Relaxed structures: Cu2CdSiTe4

A uniaxial stress strained Cu2CdSiTe4 along [100]. Positive strain is tensile. The atoms and the rest of the lattice relaxed, so that the only stress is the imposed one.

Cu2CdSiTe4 (I-42m), -1% uniaxial strain along [100], relaxed in HSE06 (our DFT code):
{"group": "I222", "cell": {"a": 6.103, "b": 6.187, "c": 11.947}, "sites": [["Cd", "2a", 0, 0, 0], ["Cu", "4j", 0, 0.5, 0.2507], ["Si", "2c", 0, 0, 0.5], ["Te", "8k", 0.2286, 0.2279, 0.6324]]}

Cu2CdSiTe4 (I-42m), -1% uniaxial strain along [100], relaxed in PBEsol (our DFT code):
{"group": "I222", "cell": {"a": 6.029, "b": 6.113, "c": 11.812}, "sites": [["Cd", "2a", 0, 0, 0], ["Cu", "4j", 0, 0.5, 0.2506], ["Si", "2c", 0, 0, 0.5], ["Te", "8k", 0.2315, 0.2309, 0.6357]]}

Cu2CdSiTe4 (I-42m), -1% uniaxial strain along [100], relaxed in r2SCAN (our DFT code):
{"group": "I222", "cell": {"a": 6.086, "b": 6.17, "c": 11.901}, "sites": [["Cd", "2a", 0, 0, 0], ["Cu", "4j", 0, 0.5, 0.2506], ["Si", "2c", 0, 0, 0.5], ["Te", "8k", 0.23, 0.2293, 0.6344]]}

Cu2CdSiTe4 (I-42m), -1% uniaxial strain along [100], relaxed in sX-LDA (VASP):
{"group": "I222", "cell": {"a": 6.043, "b": 6.131, "c": 11.885}, "sites": [["Cd", "2a", 0, 0, 0], ["Cu", "4j", 0, 0.5, 0.2509], ["Si", "2c", 0, 0, 0.5], ["Te", "8k", 0.2279, 0.2269, 0.6313]]}

Cu2CdSiTe4 (I-42m), -2% uniaxial strain along [100], relaxed in HSE06 (our DFT code):
{"group": "I222", "cell": {"a": 6.042, "b": 6.21, "c": 11.993}, "sites": [["Cd", "2a", 0, 0, 0], ["Cu", "4j", 0, 0.5, 0.2513], ["Si", "2c", 0, 0, 0.5], ["Te", "8k", 0.2291, 0.2277, 0.6323]]}

Cu2CdSiTe4 (I-42m), -2% uniaxial strain along [100], relaxed in PBEsol (our DFT code):
{"group": "I222", "cell": {"a": 5.968, "b": 6.136, "c": 11.859}, "sites": [["Cd", "2a", 0, 0, 0], ["Cu", "4j", 0, 0.5, 0.2513], ["Si", "2c", 0, 0, 0.5], ["Te", "8k", 0.232, 0.2306, 0.6356]]}

Cu2CdSiTe4 (I-42m), -2% uniaxial strain along [100], relaxed in r2SCAN (our DFT code):
{"group": "I222", "cell": {"a": 6.024, "b": 6.193, "c": 11.949}, "sites": [["Cd", "2a", 0, 0, 0], ["Cu", "4j", 0, 0.5, 0.2512], ["Si", "2c", 0, 0, 0.5], ["Te", "8k", 0.2304, 0.2291, 0.6343]]}

Cu2CdSiTe4 (I-42m), -2% uniaxial strain along [100], relaxed in sX-LDA (VASP):
{"group": "I222", "cell": {"a": 5.982, "b": 6.145, "c": 11.915}, "sites": [["Cd", "2a", 0, 0, 0], ["Cu", "4j", 0, 0.5, 0.2515], ["Si", "2c", 0, 0, 0.5], ["Te", "8k", 0.2283, 0.2267, 0.6312]]}

Cu2CdSiTe4 (I-42m), -3% uniaxial strain along [100], relaxed in HSE06 (our DFT code):
{"group": "I222", "cell": {"a": 5.98, "b": 6.234, "c": 12.04}, "sites": [["Cd", "2a", 0, 0, 0], ["Cu", "4j", 0, 0.5, 0.2519], ["Si", "2c", 0, 0, 0.5], ["Te", "8k", 0.2295, 0.2274, 0.6322]]}

Cu2CdSiTe4 (I-42m), -3% uniaxial strain along [100], relaxed in PBEsol (our DFT code):
{"group": "I222", "cell": {"a": 5.907, "b": 6.16, "c": 11.907}, "sites": [["Cd", "2a", 0, 0, 0], ["Cu", "4j", 0, 0.5, 0.2519], ["Si", "2c", 0, 0, 0.5], ["Te", "8k", 0.2324, 0.2304, 0.6355]]}

Cu2CdSiTe4 (I-42m), -3% uniaxial strain along [100], relaxed in r2SCAN (our DFT code):
{"group": "I222", "cell": {"a": 5.963, "b": 6.216, "c": 11.998}, "sites": [["Cd", "2a", 0, 0, 0], ["Cu", "4j", 0, 0.5, 0.2518], ["Si", "2c", 0, 0, 0.5], ["Te", "8k", 0.2308, 0.2289, 0.6342]]}

Cu2CdSiTe4 (I-42m), -3% uniaxial strain along [100], relaxed in sX-LDA (VASP):
{"group": "I222", "cell": {"a": 5.921, "b": 6.178, "c": 11.976}, "sites": [["Cd", "2a", 0, 0, 0], ["Cu", "4j", 0, 0.5, 0.2521], ["Si", "2c", 0, 0, 0.5], ["Te", "8k", 0.2288, 0.2265, 0.6311]]}

Cu2CdSiTe4 (I-42m), -3% uniaxial strain along [100], other dimensions held, relaxed in HSE06 (our DFT code):
{"group": "I222", "cell": {"a": 5.98, "b": 6.165, "c": 11.899}, "sites": [["Cd", "2a", 0, 0, 0], ["Cu", "4j", 0, 0.5, 0.2516], ["Si", "2c", 0, 0, 0.5], ["Te", "8k", 0.2297, 0.228, 0.6327]]}

Cu2CdSiTe4 (I-42m), -3% uniaxial strain along [100], other dimensions held, relaxed in PBEsol (our DFT code):
{"group": "I222", "cell": {"a": 5.907, "b": 6.09, "c": 11.764}, "sites": [["Cd", "2a", 0, 0, 0], ["Cu", "4j", 0, 0.5, 0.2516], ["Si", "2c", 0, 0, 0.5], ["Te", "8k", 0.2325, 0.2308, 0.6357]]}

Cu2CdSiTe4 (I-42m), -3% uniaxial strain along [100], other dimensions held, relaxed in r2SCAN (our DFT code):
{"group": "I222", "cell": {"a": 5.963, "b": 6.147, "c": 11.854}, "sites": [["Cd", "2a", 0, 0, 0], ["Cu", "4j", 0, 0.5, 0.2515], ["Si", "2c", 0, 0, 0.5], ["Te", "8k", 0.2309, 0.2294, 0.6345]]}

Cu2CdSiTe4 (I-42m), -3% uniaxial strain along [100], other dimensions held, relaxed in sX-LDA (VASP):
{"group": "I222", "cell": {"a": 5.921, "b": 6.104, "c": 11.833}, "sites": [["Cd", "2a", 0, 0, 0], ["Cu", "4j", 0, 0.5, 0.2519], ["Si", "2c", 0, 0, 0.5], ["Te", "8k", 0.2291, 0.227, 0.6317]]}
